Relaxed structures: SnO2

In SnO2, one Sn atom in 8 was replaced by Be, Ca or Zr. All runs used one cell of 24 atoms, in which the atoms and the lattice relaxed.

Be substituting for Sn in SnO2 (P42/mnm), 1 in 8, relaxed in r2SCAN (VASP):
24
Lattice="-4.7471 4.807 0 -4.7622 -4.8225 0 4.7546 0.0078 6.2983" pbc="T T T"
O -0.863 0.968 1.428
Sn -2.392 -2.457 1.548
O -3.842 -0.974 1.593
O -5.678 0.879 1.609
Sn -2.374 2.369 1.573
O -3.8 3.799 1.572
Sn -0.01 -0.029 3.042
O -3.28 -3.421 3.132
O -1.453 -1.501 3.121
O -3.273 1.394 3.16
O -1.445 3.314 3.171
Sn -4.765 -0.037 3.25
Sn -2.382 -2.446 4.719
O -3.808 -1.016 4.72
O 0.913 -0.966 4.7
O -0.923 0.887 4.683
Sn -2.385 2.358 4.744
O -0.871 -3.847 4.864
Be -0.124 -3.998 6.295
O 1.345 -3.395 6.295
O -1.443 -1.494 6.295
Sn 0.003 -0.026 6.295
O 1.446 1.433 6.295
O -1.462 3.284 6.295

Be substituting for Sn in SnO2 (P42/mnm), 1 in 8, relaxed in PBEsol (Quantum ESPRESSO):
24
Lattice="-4.7455 4.7911 0 -4.7733 -4.8192 0 4.7594 0.014 6.3051" pbc="T T T"
O -0.865 0.957 1.423
Sn -2.397 -2.454 1.545
O -3.808 3.81 1.534
O -3.854 -0.979 1.597
O -5.676 0.871 1.613
Sn -2.375 2.372 1.576
Sn -0.005 -0.032 3.041
O -3.288 -3.41 3.136
O -1.46 -1.497 3.122
O -3.274 1.395 3.163
O -1.446 3.308 3.177
Sn -4.765 -0.046 3.258
Sn -2.389 -2.433 4.723
O 0.906 -0.965 4.702
O -0.917 0.885 4.686
O -3.822 -0.995 4.765
Sn -2.384 2.351 4.754
O -0.879 -3.848 4.876
Be -0.115 -4.069 6.302
O 1.345 -3.401 6.302
O -1.45 -1.485 6.302
Sn 0.006 -0.023 6.302
O 1.456 1.434 6.302
O -1.459 3.285 6.302

Be substituting for Sn in SnO2 (P42/mnm), 1 in 8, relaxed in MS-B86bl (VASP):
24
Lattice="-4.7933 4.8547 0 -4.8175 -4.8793 0 4.8054 0.0123 6.3286" pbc="T T T"
O -0.869 0.978 1.439
Sn -2.43 -2.489 1.555
O -3.888 -0.984 1.598
O -5.743 0.878 1.619
Sn -2.387 2.394 1.585
O -3.829 3.832 1.588
O -3.319 -3.462 3.148
O -1.47 -1.521 3.127
Sn -0.008 -0.035 3.06
O -3.307 1.405 3.174
O -1.457 3.346 3.195
Sn -4.813 -0.047 3.263
Sn -2.399 -2.473 4.738
O -3.841 -1.035 4.735
O 0.918 -0.972 4.725
O -0.938 0.89 4.704
Sn -2.418 2.378 4.767
O -0.881 -3.889 4.883
Be -0.135 -4.003 6.326
O 1.352 -3.428 6.326
O -1.452 -1.517 6.326
Sn 0.002 -0.016 6.326
O 1.469 1.456 6.326
O -1.486 3.299 6.326

Ca substituting for Sn in SnO2 (P42/mnm), 1 in 8, relaxed in r2SCAN (VASP):
{"group": "Immm", "cell": {"a": 6.783, "b": 6.847, "c": 13.017}, "sites": [["Ca", "2a", 0, 0, 0], ["O", "4g", 0, 0.3208, 0], ["O", "4h", 0, 0.3079, 0.5], ["O", "8l", 0, 0.3046, 0.2478], ["O", "8m", 0.1926, 0, 0.3763], ["O", "8m", 0.2048, 0, 0.1385], ["Sn", "2c", 0, 0, 0.5], ["Sn", "4i", 0, 0, 0.2522], ["Sn", "4j", 0, 0.5, 0.1257], ["Sn", "4j", 0, 0.5, 0.3733]]}

Ca substituting for Sn in SnO2 (P42/mnm), 1 in 8, relaxed in PBEsol (Quantum ESPRESSO):
{"group": "Immm", "cell": {"a": 6.789, "b": 6.855, "c": 13.011}, "sites": [["Ca", "2a", 0, 0, 0], ["O", "4g", 0, 0.3188, 0], ["O", "4h", 0, 0.3084, 0.5], ["O", "8l", 0, 0.305, 0.2474], ["O", "8m", 0.1921, 0, 0.3763], ["O", "8m", 0.2039, 0, 0.1374], ["Sn", "2c", 0, 0, 0.5], ["Sn", "4i", 0, 0, 0.2518], ["Sn", "4j", 0, 0.5, 0.1248], ["Sn", "4j", 0, 0.5, 0.373]]}

Ca substituting for Sn in SnO2 (P42/mnm), 1 in 8, relaxed in MS-B86bl (VASP):
{"group": "Immm", "cell": {"a": 6.852, "b": 6.923, "c": 13.083}, "sites": [["Ca", "2a", 0, 0, 0], ["O", "4g", 0, 0.3211, 0], ["O", "4h", 0, 0.3086, 0.5], ["O", "8l", 0, 0.3048, 0.2476], ["O", "8m", 0.1923, 0, 0.3765], ["O", "8m", 0.2048, 0, 0.139], ["Sn", "2c", 0, 0, 0.5], ["Sn", "4i", 0, 0, 0.2525], ["Sn", "4j", 0, 0.5, 0.1254], ["Sn", "4j", 0, 0.5, 0.3729]]}

Zr substituting for Sn in SnO2 (P42/mnm), 1 in 8, relaxed in r2SCAN (VASP):
{"group": "Immm", "cell": {"a": 6.753, "b": 6.772, "c": 12.862}, "sites": [["O", "4g", 0, 0.3077, 0], ["O", "4h", 0, 0.3066, 0.5], ["O", "8l", 0, 0.3052, 0.2492], ["O", "8m", 0.1941, 0, 0.3756], ["O", "8m", 0.1956, 0, 0.127], ["Sn", "2c", 0, 0, 0.5], ["Sn", "4i", 0, 0, 0.2511], ["Sn", "4j", 0, 0.5, 0.1248], ["Sn", "4j", 0, 0.5, 0.374], ["Zr", "2a", 0, 0, 0]]}

Zr substituting for Sn in SnO2 (P42/mnm), 1 in 8, relaxed in PBEsol (Quantum ESPRESSO):
{"group": "Immm", "cell": {"a": 6.757, "b": 6.774, "c": 12.872}, "sites": [["O", "4g", 0, 0.3071, 0], ["O", "4h", 0, 0.3069, 0.5], ["O", "8l", 0, 0.3056, 0.2491], ["O", "8m", 0.1937, 0, 0.3755], ["O", "8m", 0.1949, 0, 0.1263], ["Sn", "2c", 0, 0, 0.5], ["Sn", "4i", 0, 0, 0.2509], ["Sn", "4j", 0, 0.5, 0.1245], ["Sn", "4j", 0, 0.5, 0.374], ["Zr", "2a", 0, 0, 0]]}

Zr substituting for Sn in SnO2 (P42/mnm), 1 in 8, relaxed in MS-B86bl (VASP):
{"group": "Immm", "cell": {"a": 6.814, "b": 6.831, "c": 12.916}, "sites": [["O", "4g", 0, 0.3073, 0], ["O", "4h", 0, 0.3069, 0.5], ["O", "8l", 0, 0.3055, 0.2491], ["O", "8m", 0.1939, 0, 0.3756], ["O", "8m", 0.1951, 0, 0.1266], ["Sn", "2c", 0, 0, 0.5], ["Sn", "4i", 0, 0, 0.251], ["Sn", "4j", 0, 0.5, 0.1246], ["Sn", "4j", 0, 0.5, 0.3739], ["Zr", "2a", 0, 0, 0]]}

Zr substituting for Sn in SnO2 (P42/mnm), 1 in 8, relaxed in LDA (SIESTA):
{"group": "Immm", "cell": {"a": 6.722, "b": 6.744, "c": 12.971}, "sites": [["O", "4g", 0, 0.3066, 0], ["O", "4h", 0, 0.3075, 0.5], ["O", "8l", 0, 0.3064, 0.2489], ["O", "8m", 0.193, 0, 0.3754], ["O", "8m", 0.1936, 0, 0.1255], ["Sn", "2c", 0, 0, 0.5], ["Sn", "4i", 0, 0, 0.2506], ["Sn", "4j", 0, 0.5, 0.1242], ["Sn", "4j", 0, 0.5, 0.3739], ["Zr", "2a", 0, 0, 0]]}
